Relaxed structures from a DFT study of interstitial W in MoS2 (P63/mmc)

They can include metastable forms and reference structures, such as a clean host or a free molecule. Learned potentials proposed many of the starting structures, and made any amorphous part.

A periodic cell (Mo38S76W, charge -1, atomic moments summing to 0.8 μB), relaxed in r2SCAN+rVV10:
115
Lattice="-11.1062 -8.2442 0 1.5866 -13.7404 0 -3.1732 -5.4962 12.4361" pbc="T T T"
W -7.945 -6.486 0.427
S -8.02 -21.086 1.622
S -9.502 -18.338 1.622
S -6.344 -18.343 1.626
S -7.93 -15.588 1.594
S -4.757 -15.589 1.595
S -1.589 -15.574 1.584
S -9.515 -12.812 1.575
S -6.345 -12.819 1.578
S -3.171 -12.823 1.574
S 0 -12.815 1.606
S -11.114 -10.078 1.594
S -4.753 -10.072 1.59
S -1.577 -10.073 1.588
S -7.934 -10.039 1.617
S -6.296 -7.32 1.649
S -3.169 -7.319 1.604
S 0.012 -7.331 1.58
S -4.775 -4.595 1.617
S -1.592 -4.582 1.581
Mo -3.177 -14.651 3.137
Mo -0.011 -14.658 3.15
Mo -9.512 -14.645 3.136
Mo -6.344 -14.649 3.138
Mo -11.113 -11.91 3.137
Mo -7.931 -11.896 3.135
Mo -4.753 -11.907 3.135
Mo -1.595 -11.91 3.145
Mo -3.161 -9.161 3.147
Mo 0.007 -9.156 3.147
Mo -1.571 -6.414 3.142
Mo -3.175 -3.664 3.144
Mo -9.56 -20.146 3.214
Mo -7.945 -17.392 3.191
Mo -4.741 -17.394 3.19
Mo -9.552 -9.174 3.181
Mo -6.318 -9.173 3.18
Mo -4.718 -6.399 3.208
Mo -6.349 -20.167 3.331
S -9.54 -18.297 4.743
S -3.149 -18.298 4.74
S -11.091 -15.564 4.693
S -1.598 -15.573 4.695
S -7.931 -15.536 4.708
S -4.76 -15.539 4.71
S -9.516 -12.815 4.686
S -6.345 -12.816 4.685
S -3.18 -12.826 4.693
S -0.046 -12.841 4.727
S -11.14 -10.098 4.715
S -7.932 -10.088 4.718
S -4.727 -10.096 4.713
S -1.58 -10.078 4.698
S -3.125 -7.344 4.721
S -1.584 -4.583 4.693
S -7.983 -21.093 4.773
S -6.346 -18.278 4.763
S -6.294 -7.352 4.771
S -11.106 -11.905 7.628
S -11.147 -22.858 7.679
S -9.522 -20.139 7.741
S -6.336 -20.138 7.747
S -11.109 -17.422 7.742
S -7.929 -17.416 7.75
S -4.772 -17.4 7.749
S -1.638 -17.387 7.68
S -12.706 -14.705 7.68
S -9.503 -14.709 7.674
S -6.336 -14.66 7.739
S -3.189 -14.641 7.74
S -7.877 -11.89 7.673
S -4.745 -11.901 7.749
S -1.597 -11.894 7.75
S -6.328 -9.151 7.743
S -9.478 -9.121 7.679
S -4.766 -6.413 7.744
S -3.177 -9.171 7.752
Mo -9.519 -23.767 9.166
Mo -12.729 -12.843 9.165
Mo -9.477 -12.845 9.157
Mo -11.112 -21.065 9.286
Mo -7.928 -21.065 9.282
Mo -12.695 -18.316 9.311
Mo -9.519 -18.319 9.305
Mo -6.345 -18.319 9.311
Mo -3.176 -18.314 9.286
Mo -11.105 -15.565 9.258
Mo -7.933 -15.574 9.283
Mo -4.759 -15.572 9.303
Mo -1.584 -15.572 9.26
Mo -6.342 -12.819 9.282
Mo -3.171 -12.821 9.309
Mo -7.936 -10.078 9.26
Mo -4.76 -10.076 9.311
Mo -6.347 -7.325 9.305
Mo -3.172 -7.331 9.288
S -11.096 -11.9 10.638
S -11.076 -22.926 10.801
S -7.964 -22.922 10.801
S -11.104 -17.376 10.85
S -1.547 -17.414 10.8
S -12.681 -14.613 10.802
S -9.528 -14.61 10.798
S -6.354 -14.649 10.85
S -7.971 -11.921 10.797
S -12.685 -20.155 10.863
S -9.52 -20.161 10.852
S -6.353 -20.159 10.861
S -7.937 -17.392 10.861
S -4.75 -17.402 10.864
S -3.153 -14.667 10.85
S -4.769 -11.913 10.863
S -6.37 -9.17 10.852
S -3.174 -9.149 10.866
S -4.752 -6.405 10.852

A periodic cell (Mo38S76W, charge +1, atomic moments summing to 0.9 μB), relaxed in r2SCAN+rVV10:
115
Lattice="-11.1062 -8.2442 0 1.5866 -13.7404 0 -3.1732 -5.4962 12.4361" pbc="T T T"
W 0 0 0
S -7.98 -21.091 1.639
S -9.517 -18.341 1.588
S -6.346 -18.315 1.565
S -7.932 -15.579 1.56
S -4.753 -15.563 1.56
S -1.566 -15.557 1.588
S 0.047 -12.854 1.642
S -9.518 -12.821 1.564
S -6.356 -12.816 1.562
S -3.176 -12.82 1.565
S -7.954 -10.061 1.589
S -4.769 -10.069 1.56
S -1.585 -10.074 1.562
S -11.11 -10.017 1.644
S -6.348 -7.326 1.564
S -3.174 -7.325 1.552
S 0.002 -7.335 1.558
S -4.753 -4.57 1.558
S -1.587 -4.575 1.563
Mo -6.332 -20.139 3.122
Mo -7.934 -17.4 3.129
Mo -4.758 -17.397 3.113
Mo -9.517 -14.655 3.111
Mo -6.347 -14.652 3.112
Mo -3.172 -14.653 3.127
Mo -11.105 -11.923 3.123
Mo -7.933 -11.902 3.129
Mo -4.764 -11.905 3.113
Mo -1.603 -11.895 3.123
Mo -6.348 -9.158 3.128
Mo -3.173 -9.154 3.11
Mo 0.003 -9.158 3.126
Mo -4.758 -6.409 3.109
Mo -1.589 -6.41 3.109
Mo -3.175 -3.657 3.127
Mo -9.521 -20.11 3.223
Mo -0.036 -14.672 3.228
Mo -9.486 -9.175 3.224
S -7.903 -21.045 4.734
S -9.519 -18.271 4.723
S -6.333 -18.312 4.677
S -3.178 -18.323 4.67
S -11.109 -15.564 4.668
S -7.93 -15.562 4.672
S -4.767 -15.568 4.671
S -1.628 -15.591 4.723
S -9.521 -12.836 4.677
S -6.342 -12.827 4.673
S -3.185 -12.813 4.677
S -0.033 -12.802 4.736
S -11.107 -10.109 4.734
S -7.894 -10.095 4.724
S -4.753 -10.073 4.67
S -1.598 -10.067 4.675
S -6.336 -7.317 4.676
S -3.174 -7.325 4.664
S -1.587 -4.59 4.675
S -4.799 -17.386 7.712
S -1.586 -17.372 7.702
S -12.66 -14.678 7.7
S -11.065 -11.889 7.714
S -3.174 -9.209 7.713
S -4.79 -6.436 7.703
S -11.106 -22.89 7.761
S -9.519 -20.156 7.772
S -6.357 -20.164 7.761
S -11.095 -17.414 7.761
S -7.94 -17.408 7.766
S -9.508 -14.667 7.759
S -6.35 -14.654 7.764
S -3.172 -14.644 7.759
S -7.926 -11.912 7.765
S -4.763 -11.919 7.764
S -1.584 -11.917 7.768
S -9.515 -9.158 7.767
S -6.359 -9.169 7.76
Mo -3.207 -18.306 9.212
Mo -12.657 -12.809 9.208
Mo -3.172 -7.371 9.213
Mo -9.518 -23.823 9.309
Mo -11.104 -21.071 9.328
Mo -7.935 -21.071 9.327
Mo -12.696 -18.323 9.31
Mo -9.52 -18.327 9.326
Mo -6.345 -18.322 9.308
Mo -11.09 -15.585 9.313
Mo -7.929 -15.576 9.323
Mo -4.76 -15.579 9.307
Mo -1.588 -15.558 9.313
Mo -9.521 -12.827 9.309
Mo -6.346 -12.828 9.324
Mo -3.175 -12.825 9.325
Mo -7.934 -10.084 9.323
Mo -4.758 -10.081 9.307
Mo -6.361 -7.341 9.314
S -1.583 -17.464 10.792
S -4.738 -17.42 10.847
S -12.74 -14.627 10.794
S -11.126 -11.924 10.848
S -3.176 -9.139 10.848
S -4.713 -6.39 10.798
S -11.106 -22.906 10.873
S -7.939 -22.911 10.878
S -9.519 -20.156 10.884
S -6.345 -20.155 10.873
S -12.695 -20.146 10.878
S -11.107 -17.407 10.874
S -7.923 -17.412 10.876
S -9.517 -14.661 10.871
S -6.337 -14.665 10.875
S -3.175 -14.66 10.872
S -7.94 -11.918 10.876
S -4.761 -11.902 10.876
S -6.347 -9.166 10.871

A periodic cell (Mo38S76W, charge +3, atomic moments summing to 2.8 μB), relaxed in r2SCAN+rVV10:
115
Lattice="-11.1062 -8.2442 0 1.5866 -13.7404 0 -3.1732 -5.4962 12.4361" pbc="T T T"
W 0 0 0
S -7.94 -21.069 1.611
S -9.516 -18.32 1.583
S -6.329 -18.3 1.568
S -7.925 -15.579 1.567
S -4.753 -15.558 1.568
S -1.584 -15.565 1.584
S -9.513 -12.842 1.568
S -6.358 -12.82 1.567
S -3.195 -12.814 1.567
S 0.007 -12.825 1.612
S -11.106 -10.066 1.614
S -7.937 -10.073 1.584
S -4.772 -10.066 1.565
S -1.599 -10.06 1.565
S -6.328 -7.32 1.565
S -3.173 -7.325 1.56
S 0.002 -7.338 1.563
S -4.747 -4.568 1.565
S -1.59 -4.593 1.566
Mo -6.318 -20.132 3.119
Mo -7.925 -17.404 3.13
Mo -4.749 -17.391 3.121
Mo -9.516 -14.666 3.119
Mo -6.346 -14.652 3.123
Mo -3.173 -14.644 3.13
Mo -11.105 -11.938 3.121
Mo -7.939 -11.909 3.13
Mo -4.772 -11.9 3.12
Mo -1.615 -11.888 3.119
Mo -6.349 -9.15 3.129
Mo -3.18 -9.152 3.118
Mo -0.003 -9.161 3.127
Mo -4.752 -6.404 3.118
Mo -1.587 -6.417 3.117
Mo -3.166 -3.66 3.129
Mo -9.519 -20.126 3.173
Mo -0.019 -14.662 3.175
Mo -9.5 -9.168 3.175
S -7.907 -21.049 4.701
S -9.518 -18.3 4.702
S -6.326 -18.314 4.681
S -3.167 -18.316 4.679
S -11.107 -15.575 4.677
S -7.927 -15.572 4.68
S -4.759 -15.563 4.681
S -1.601 -15.575 4.703
S -9.525 -12.842 4.681
S -6.35 -12.824 4.681
S -3.186 -12.805 4.681
S -0.025 -12.805 4.701
S -11.106 -10.103 4.702
S -7.919 -10.082 4.704
S -4.763 -10.068 4.679
S -1.602 -10.071 4.679
S -6.336 -7.311 4.679
S -3.173 -7.325 4.676
S -1.58 -4.594 4.681
S -4.774 -17.399 7.732
S -1.587 -17.378 7.734
S -12.667 -14.676 7.735
S -11.092 -11.906 7.733
S -3.175 -9.181 7.734
S -4.786 -6.432 7.735
S -11.113 -22.887 7.756
S -9.52 -20.156 7.76
S -6.357 -20.17 7.757
S -11.091 -17.41 7.757
S -7.929 -17.413 7.757
S -9.507 -14.676 7.755
S -6.343 -14.657 7.755
S -3.168 -14.639 7.755
S -7.934 -11.918 7.755
S -4.765 -11.909 7.756
S -1.586 -11.906 7.759
S -9.526 -9.165 7.757
S -6.366 -9.167 7.755
Mo -9.527 -23.82 9.307
Mo -11.105 -21.064 9.319
Mo -7.941 -21.076 9.318
Mo -12.69 -18.319 9.309
Mo -9.513 -18.329 9.318
Mo -6.344 -18.331 9.307
Mo -3.192 -18.313 9.261
Mo -11.078 -15.593 9.317
Mo -7.92 -15.581 9.316
Mo -4.754 -15.572 9.306
Mo -1.588 -15.543 9.315
Mo -12.674 -12.818 9.261
Mo -9.52 -12.837 9.306
Mo -6.347 -12.829 9.313
Mo -3.177 -12.815 9.317
Mo -7.944 -10.089 9.315
Mo -4.768 -10.077 9.306
Mo -3.174 -7.354 9.263
Mo -6.375 -7.349 9.317
S -1.587 -17.415 10.822
S -12.7 -14.656 10.824
S -4.753 -6.412 10.825
S -11.103 -22.888 10.87
S -7.945 -22.913 10.871
S -9.52 -20.156 10.876
S -6.365 -20.161 10.871
S -12.695 -20.143 10.873
S -11.093 -17.421 10.871
S -7.921 -17.415 10.871
S -4.756 -17.408 10.852
S -9.498 -14.666 10.869
S -6.335 -14.661 10.868
S -3.18 -14.639 10.868
S -11.109 -11.916 10.852
S -7.94 -11.923 10.868
S -4.768 -11.902 10.869
S -6.364 -9.181 10.868
S -3.177 -9.161 10.853

A periodic cell (Mo38S76W, charge +2, atomic moments summing to 1.8 μB), relaxed in r2SCAN+rVV10:
115
Lattice="-11.1062 -8.2442 0 1.5866 -13.7404 0 -3.1732 -5.4962 12.4361" pbc="T T T"
W -4.756 -13.726 0.009
S -7.943 -21.042 1.563
S -9.521 -18.287 1.574
S -6.361 -18.296 1.583
S -7.934 -15.541 1.615
S -1.616 -15.543 1.59
S -6.336 -12.868 1.647
S -9.537 -12.801 1.581
S -3.199 -12.806 1.632
S -0.002 -12.797 1.569
S -7.945 -10.053 1.569
S -4.774 -10.069 1.59
S -11.127 -10.049 1.567
S -1.588 -10.042 1.572
S -6.36 -7.311 1.568
S -3.183 -7.313 1.568
S -0.003 -7.296 1.575
S -4.772 -4.558 1.572
S -1.607 -4.554 1.569
S -4.817 -15.502 1.658
Mo -9.526 -20.127 3.122
Mo -6.36 -20.132 3.124
Mo -7.947 -17.38 3.149
Mo -4.766 -17.401 3.137
Mo -9.535 -14.631 3.147
Mo -0.015 -14.629 3.13
Mo -11.125 -11.881 3.124
Mo -7.958 -11.87 3.131
Mo -1.572 -11.868 3.129
Mo -9.533 -9.133 3.118
Mo -6.36 -9.139 3.131
Mo -3.183 -9.139 3.132
Mo -0.008 -9.13 3.127
Mo -4.771 -6.393 3.12
Mo -1.601 -6.388 3.123
Mo -3.189 -3.641 3.133
Mo -3.167 -14.638 3.197
Mo -4.77 -11.865 3.194
Mo -6.398 -14.653 3.254
S -7.945 -21.047 4.677
S -9.538 -18.306 4.688
S -6.354 -18.313 4.693
S -3.181 -18.314 4.686
S -7.997 -15.575 4.745
S -4.76 -15.58 4.741
S -1.575 -15.561 4.711
S -11.132 -15.546 4.687
S -9.544 -12.786 4.69
S -6.382 -12.772 4.739
S -3.156 -12.782 4.719
S -0.001 -12.795 4.684
S -11.117 -10.049 4.677
S -7.956 -10.044 4.684
S -4.771 -10.026 4.711
S -1.588 -10.046 4.687
S -6.358 -7.304 4.678
S -3.185 -7.303 4.679
S -1.599 -4.559 4.68
S -9.533 -20.185 7.73
S -6.306 -20.194 7.71
S -11.115 -17.404 7.736
S -7.929 -17.384 7.708
S -4.694 -17.39 7.704
S -9.504 -9.201 7.739
S -11.101 -22.918 7.764
S -1.558 -17.418 7.764
S -12.678 -14.666 7.769
S -9.508 -14.65 7.763
S -6.334 -14.652 7.758
S -3.15 -14.661 7.764
S -11.092 -11.922 7.771
S -7.918 -11.921 7.772
S -4.744 -11.919 7.774
S -1.581 -11.928 7.767
S -6.32 -9.18 7.767
S -3.16 -9.177 7.772
S -4.733 -6.439 7.761
Mo -9.523 -18.326 9.25
Mo -6.291 -18.313 9.195
Mo -9.505 -23.827 9.318
Mo -11.115 -21.096 9.323
Mo -7.918 -21.101 9.256
Mo -12.674 -18.336 9.318
Mo -3.155 -18.334 9.302
Mo -11.087 -15.584 9.316
Mo -7.924 -15.564 9.313
Mo -4.742 -15.586 9.302
Mo -1.575 -15.591 9.324
Mo -12.675 -12.837 9.327
Mo -9.506 -12.831 9.33
Mo -6.329 -12.834 9.327
Mo -3.162 -12.839 9.329
Mo -7.916 -10.087 9.319
Mo -4.742 -10.092 9.331
Mo -6.317 -7.355 9.32
Mo -3.151 -7.344 9.326
S -9.486 -20.156 10.819
S -6.354 -20.101 10.804
S -7.874 -17.463 10.789
S -4.757 -17.426 10.836
S -11.099 -22.923 10.879
S -7.915 -22.896 10.86
S -12.687 -20.167 10.881
S -11.073 -17.422 10.858
S -1.58 -17.426 10.876
S -12.669 -14.672 10.88
S -9.504 -14.666 10.878
S -6.328 -14.669 10.868
S -3.168 -14.679 10.877
S -11.093 -11.912 10.883
S -7.917 -11.914 10.883
S -4.746 -11.923 10.887
S -6.329 -9.173 10.881
S -3.149 -9.176 10.883
S -4.738 -6.423 10.869

A periodic cell (Mo18S36W, atomic moments summing to 1.7 μB), relaxed in r2SCAN+rVV10:
55
Lattice="9.5196 0 0 4.7598 8.2442 0 0 0 12.4361" pbc="T T T"
S 1.566 0.932 1.535
S 4.73 0.927 1.517
S 7.927 0.916 1.521
S 3.159 3.684 1.523
S 6.323 3.674 1.53
S 9.52 3.676 1.508
S 4.746 6.43 1.536
S 11.093 6.44 1.533
S 7.916 6.451 1.517
Mo 7.94 4.607 3.041
Mo 3.155 1.847 3.081
Mo 6.326 1.804 3.06
Mo 9.495 1.851 3.082
Mo 4.727 4.597 3.086
Mo 11.086 4.597 3.076
Mo 6.33 7.34 3.09
Mo 9.496 7.348 3.086
Mo 12.681 7.341 3.09
S 1.567 0.941 4.641
S 4.743 0.934 4.638
S 7.918 0.928 4.64
S 6.371 3.637 4.582
S 3.142 3.682 4.625
S 9.499 3.695 4.624
S 7.915 6.416 4.636
S 11.087 6.432 4.641
S 4.759 6.431 4.653
W 6.189 4.225 6.81
S 4.201 4.692 7.56
S 6.334 1.967 7.728
S 3.162 1.8 7.823
S 9.542 1.813 7.834
S 6.39 7.254 7.778
S 9.56 7.35 7.83
S 12.662 7.374 7.8
S 11.053 4.548 7.869
S 8.146 4.628 7.872
Mo 4.749 6.383 9.3
Mo 1.596 0.861 9.368
Mo 4.779 0.941 9.364
Mo 7.959 0.925 9.383
Mo 3.129 3.617 9.404
Mo 8 6.427 9.407
Mo 11.127 6.423 9.383
Mo 9.578 3.607 9.469
Mo 6.489 3.664 9.458
S 3.177 1.773 10.933
S 6.371 1.803 10.938
S 4.797 4.548 10.852
S 6.338 7.264 10.901
S 12.749 7.308 10.901
S 9.569 7.362 10.942
S 9.552 1.753 10.966
S 8.015 4.593 11.006
S 11.146 4.591 10.988

A periodic cell (Mo18S36W, atomic moments summing to 1.8 μB), relaxed in r2SCAN+rVV10:
55
Lattice="9.5196 0 0 4.7598 8.2442 0 0 0 12.4361" pbc="T T T"
S 4.746 0.916 1.54
S 3.18 3.642 1.518
S 6.311 3.643 1.514
S 9.507 3.63 1.534
S 7.91 6.429 1.533
S 11.112 6.428 1.53
S 1.563 0.898 1.568
S 7.932 0.903 1.564
S 4.752 6.43 1.566
Mo 7.894 4.574 3.037
Mo 11.114 4.574 3.042
Mo 3.156 1.821 3.101
Mo 6.33 1.823 3.098
Mo 9.507 1.807 3.129
Mo 4.745 4.571 3.088
Mo 6.339 7.319 3.125
Mo 9.511 7.32 3.078
Mo 12.676 7.32 3.125
S 4.749 0.909 4.646
S 3.156 3.666 4.634
S 6.338 3.666 4.632
S 9.505 3.737 4.631
S 1.588 0.913 4.682
S 7.91 0.916 4.672
S 4.752 6.396 4.667
S 7.988 6.36 4.669
S 11.049 6.366 4.663
W 9.492 5.032 6.519
S 9.494 7.341 7.699
S 3.185 1.846 7.815
S 6.302 1.849 7.833
S 9.501 1.892 7.777
S 7.706 4.628 7.802
S 11.313 4.636 7.763
S 6.306 7.378 7.794
S 12.71 7.388 7.797
S 4.749 4.587 7.85
Mo 9.5 3.793 9.277
Mo 7.881 6.446 9.348
Mo 11.137 6.447 9.341
Mo 4.739 0.921 9.389
Mo 1.588 0.968 9.354
Mo 7.917 0.969 9.356
Mo 3.206 3.647 9.418
Mo 6.286 3.65 9.43
Mo 4.752 6.46 9.366
S 3.164 1.823 10.947
S 9.514 1.939 10.861
S 7.925 4.608 10.903
S 11.083 4.604 10.887
S 9.509 7.309 10.894
S 6.333 7.383 10.914
S 12.679 7.375 10.908
S 6.323 1.809 10.952
S 4.738 4.624 10.972

A periodic cell (Mo18S36W, charge -1, atomic moments summing to 0.8 μB), relaxed in r2SCAN+rVV10:
55
Lattice="9.5196 0 0 4.7598 8.2442 0 0 0 12.4361" pbc="T T T"
S 1.565 0.915 1.589
S 4.74 0.91 1.58
S 7.916 0.916 1.588
S 3.147 3.654 1.587
S 6.333 3.658 1.585
S 9.498 3.655 1.578
S 4.739 6.404 1.584
S 7.914 6.398 1.583
S 11.081 6.397 1.586
Mo 3.153 1.819 3.14
Mo 6.326 1.822 3.138
Mo 9.496 1.827 3.14
Mo 4.737 4.564 3.136
Mo 7.917 4.565 3.139
Mo 11.077 4.565 3.14
Mo 6.326 7.319 3.136
Mo 9.497 7.32 3.136
Mo 12.665 7.319 3.136
S 1.566 0.91 4.691
S 4.744 0.907 4.695
S 7.915 0.911 4.69
S 3.149 3.654 4.691
S 6.332 3.655 4.69
S 9.498 3.654 4.702
S 4.74 6.403 4.687
S 7.917 6.399 4.687
S 11.082 6.401 4.688
S 4.74 4.303 7.637
S 6.672 7.522 7.584
S 12.382 7.487 7.597
S 9.5 1.823 7.822
S 3.172 1.851 7.798
S 6.338 1.85 7.81
S 7.912 4.585 7.828
S 11.072 4.574 7.819
S 9.516 7.334 7.808
Mo 4.783 6.484 8.256
Mo 1.634 0.947 9.36
Mo 4.756 0.934 9.361
Mo 7.868 0.922 9.358
Mo 3.154 3.64 9.36
Mo 6.32 3.635 9.362
Mo 9.495 3.661 9.36
Mo 7.958 6.443 9.366
Mo 11.077 6.427 9.362
W 4.776 6.476 10.53
S 3.173 1.849 10.922
S 6.337 1.847 10.913
S 9.5 1.823 10.891
S 7.915 4.579 10.9
S 11.072 4.572 10.902
S 9.518 7.335 10.915
S 4.734 4.297 11.111
S 12.378 7.494 11.146
S 6.67 7.524 11.16

A periodic cell (Mo18S36W, charge -1, atomic moments summing to 0.9 μB), relaxed in r2SCAN+rVV10:
55
Lattice="9.5196 0 0 4.7598 8.2442 0 0 0 12.4361" pbc="T T T"
S 9.505 3.69 1.548
S 1.598 0.926 1.555
S 4.757 0.937 1.596
S 7.905 0.92 1.585
S 6.324 3.645 1.592
S 3.175 3.654 1.578
S 4.76 6.394 1.554
S 7.927 6.413 1.559
S 11.08 6.411 1.554
Mo 3.16 1.832 3.148
Mo 9.521 1.853 3.082
Mo 4.749 4.577 3.133
Mo 7.916 4.576 3.123
Mo 11.091 4.576 3.116
Mo 6.333 7.327 3.1
Mo 9.501 7.333 3.122
Mo 12.689 7.297 3.092
Mo 6.334 1.828 3.173
S 8.043 0.849 4.731
S 1.51 0.898 4.69
S 4.745 0.909 4.707
S 3.158 3.676 4.695
S 6.344 3.673 4.707
S 9.509 3.666 4.667
S 4.759 6.446 4.683
S 7.919 6.414 4.665
S 11.093 6.412 4.661
W 9.237 0.246 6.689
S 12.518 7.083 7.592
S 6.356 7.309 7.569
S 6.376 1.848 7.803
S 3.216 1.889 7.772
S 9.631 2.122 7.765
S 4.762 4.56 7.752
S 7.923 4.66 7.819
S 9.479 7.343 7.829
S 11.078 4.631 7.85
Mo 4.694 6.428 9.242
Mo 4.767 0.943 9.344
Mo 8.052 0.939 9.282
Mo 1.594 1.048 9.303
Mo 3.193 3.699 9.347
Mo 6.368 3.711 9.351
Mo 9.485 3.795 9.435
Mo 7.907 6.462 9.395
Mo 11.063 6.458 9.406
S 6.253 7.41 10.815
S 12.715 7.392 10.847
S 6.393 1.842 10.868
S 3.18 1.862 10.891
S 9.517 1.896 10.891
S 4.77 4.652 10.867
S 9.48 7.391 10.937
S 11.132 4.633 10.961
S 7.874 4.653 10.959

A periodic cell (Mo18S36W, charge +1, atomic moments summing to 0.9 μB), relaxed in r2SCAN+rVV10:
55
Lattice="9.5196 0 0 4.7598 8.2442 0 0 0 12.4361" pbc="T T T"
S 7.902 0.908 1.538
S 3.169 3.605 1.517
S 6.337 3.622 1.53
S 9.438 3.608 1.494
S 4.776 6.419 1.535
S 11.066 6.43 1.525
S 1.586 0.893 1.577
S 4.727 0.886 1.583
S 7.922 6.416 1.576
Mo 11.04 4.534 2.976
Mo 4.753 4.563 3.047
Mo 3.159 1.801 3.141
Mo 6.319 1.803 3.116
Mo 9.486 1.805 3.098
Mo 7.902 4.552 3.093
Mo 6.336 7.312 3.141
Mo 9.497 7.313 3.144
Mo 12.685 7.311 3.064
S 9.508 3.65 4.616
S 6.311 3.653 4.645
S 3.107 3.758 4.601
S 11.165 6.289 4.615
S 4.702 6.359 4.649
S 1.558 0.911 4.679
S 4.75 0.902 4.699
S 7.915 0.882 4.653
S 7.921 6.377 4.678
W 12.448 5.239 6.385
S 3.131 1.832 7.828
S 6.302 1.825 7.828
S 4.758 4.651 7.835
S 9.481 7.323 7.829
S 12.711 7.316 7.816
S 9.462 1.818 7.853
S 10.995 4.547 7.935
S 7.878 4.564 7.857
S 6.323 7.338 7.851
Mo 1.557 0.924 9.397
Mo 4.726 0.918 9.39
Mo 7.876 0.912 9.399
Mo 6.302 3.64 9.399
Mo 9.426 3.628 9.424
Mo 3.132 3.661 9.407
Mo 4.757 6.438 9.441
Mo 7.904 6.42 9.396
Mo 11.053 6.419 9.413
S 3.146 1.841 10.948
S 6.306 1.824 10.952
S 9.461 1.795 10.966
S 4.719 4.575 10.957
S 7.861 4.579 10.965
S 11.044 4.564 10.959
S 6.34 7.346 10.968
S 9.485 7.336 10.953
S 12.648 7.322 10.959

A periodic cell (Mo18S36W, charge +1, atomic moments summing to 0.8 μB), relaxed in r2SCAN+rVV10:
55
Lattice="9.5196 0 0 4.7598 8.2442 0 0 0 12.4361" pbc="T T T"
W 3.109 1.808 0.411
S 7.924 0.931 1.649
S 6.356 3.672 1.644
S 9.537 3.657 1.648
S 7.934 6.426 1.649
S 11.106 6.414 1.632
S 1.53 0.878 1.701
S 4.747 0.956 1.698
S 3.205 3.643 1.699
S 4.768 6.4 1.652
Mo 9.494 1.83 3.223
Mo 6.356 1.857 3.216
Mo 4.788 4.576 3.222
Mo 7.943 4.581 3.186
Mo 11.099 4.59 3.204
Mo 6.338 7.3 3.23
Mo 9.522 7.311 3.205
Mo 12.686 7.325 3.187
Mo 3.159 1.824 3.345
S 1.546 0.891 4.808
S 4.796 0.898 4.79
S 7.923 0.9 4.766
S 3.176 3.704 4.792
S 6.381 3.68 4.772
S 9.52 3.675 4.761
S 4.74 6.413 4.767
S 7.948 6.402 4.764
S 11.119 6.419 4.754
S 3.178 1.834 7.627
S 6.381 1.841 7.656
S 9.492 1.841 7.662
S 4.79 4.602 7.657
S 7.933 4.579 7.689
S 11.075 4.599 7.658
S 6.34 7.299 7.659
S 9.524 7.292 7.656
S 12.69 7.326 7.693
Mo 1.561 0.901 9.163
Mo 4.805 0.894 9.159
Mo 7.937 0.92 9.241
Mo 3.177 3.716 9.158
Mo 6.347 3.663 9.235
Mo 9.524 3.664 9.235
Mo 4.766 6.415 9.239
Mo 7.935 6.419 9.233
Mo 11.104 6.411 9.24
S 3.193 1.845 10.59
S 6.329 1.818 10.775
S 9.542 1.823 10.78
S 4.742 4.57 10.775
S 7.93 4.579 10.792
S 11.119 4.567 10.781
S 9.517 7.344 10.78
S 12.688 7.324 10.798
S 6.35 7.35 10.778

A periodic cell (Mo18S36W, charge +1, atomic moments summing to 0.9 μB), relaxed in r2SCAN+rVV10:
55
Lattice="9.5196 0 0 4.7598 8.2442 0 0 0 12.4361" pbc="T T T"
W 6.196 6.792 0.589
S 4.2 6.287 1.316
S 1.614 0.731 1.501
S 6.426 3.714 1.539
S 4.829 0.905 1.585
S 7.957 0.917 1.578
S 3.187 3.6 1.575
S 9.591 3.625 1.589
S 8.161 6.362 1.621
S 11.071 6.432 1.635
Mo 3.238 1.771 3.126
Mo 9.557 1.774 3.116
Mo 6.39 1.866 3.114
Mo 11.143 4.549 3.145
Mo 4.783 4.6 3.052
Mo 8.024 4.557 3.16
Mo 6.519 7.304 3.236
Mo 9.577 7.375 3.231
Mo 12.661 7.356 3.171
S 3.265 3.659 4.647
S 4.82 6.424 4.621
S 1.641 0.928 4.704
S 4.831 0.991 4.726
S 7.972 0.958 4.696
S 9.592 3.609 4.691
S 6.369 3.709 4.656
S 11.161 6.384 4.747
S 8.039 6.371 4.785
S 3.203 1.849 7.739
S 6.36 1.825 7.748
S 9.519 1.835 7.736
S 7.946 4.555 7.734
S 6.354 7.33 7.749
S 9.55 7.327 7.726
S 12.712 7.316 7.745
S 4.774 4.578 7.761
S 11.122 4.562 7.753
Mo 4.778 0.911 9.297
Mo 7.953 0.91 9.3
Mo 1.606 0.958 9.277
Mo 3.198 3.667 9.318
Mo 6.368 3.661 9.306
Mo 9.532 3.659 9.304
Mo 4.769 6.41 9.312
Mo 7.978 6.397 9.263
Mo 11.124 6.407 9.295
S 9.531 7.308 10.839
S 12.692 7.32 10.847
S 6.408 7.372 10.795
S 3.188 1.827 10.852
S 6.36 1.816 10.855
S 9.532 1.826 10.856
S 4.796 4.57 10.873
S 7.941 4.583 10.854
S 11.111 4.57 10.858
